Tetragonal NaBaHfBiO6 from first principles

NaBaHfBiO6 was built from NaBaHfBiO6 (F-43m) by rearranging the Na and Ba atoms into a pattern of space group P42/mmc.

Method
r2SCAN: meta-GGA DFT (VASP), gave the structure
PBE: plane-wave DFT (VASP), relaxed for itself
SevenNet-0: machine-learned potential, relaxed for itself

Computing times, on virtual CPUs of a shared server
Method | k-points | One run
r2SCAN (VASP) | 4×4×3 | not given
r2SCAN (GPAW) | 4×4×3 | 20 min on 8 CPUs
PBE (VASP) | 4×4×3 | not given
SevenNet-0 | n/a | under 1 s on 1 CPU
One run is the wall time to compute the 20-atom cell from scratch, at fixed geometry with those k-points, plus any analysis of its bands, orbitals and charges, which differs between methods.

A machine-learned potential finds that this structure, once disturbed, distorts and gains at least 8 meV per atom. Spin-orbit coupling is left out of the properties listed below, though the crystal holds Bi.

Structure
The crystal is tetragonal, P42/mmc (No. 131), with a = 5.858 Å, c = 8.306 Å. Its sites are O 8q (0.247, 0.243, 0), 4i (1/2, 0, 0.248); Na 2f (1/2, 1/2, 1/4); Ba 2e (0, 0, 1/4); Hf 2d (1/2, 0, 0); Bi 2c (0, 1/2, 0). Hf has 6 O at 2.06 Å; Bi has 6 O at 2.09 Å.

Properties
Method | Band gap (eV) | Formation energy (eV/atom) | Volume per atom (Å³)
r2SCAN | 1.90 | −2.482 | 14.25
PBE | 1.16 | −2.233 | 14.67
SevenNet-0 | n/a | −2.256 | 14.81

In r2SCAN the gap is nearly direct in this ordered cell; the valence edge is mainly O p; the conduction edge is mainly O p, Bi s and Hf d.

Stability
At 0 K, SevenNet-0 finds it unstable, with imaginary vibration at the zone centre (down to 77i cm⁻¹). In r2SCAN another ordering, of space group P4/nmm, lies 4 meV/atom lower.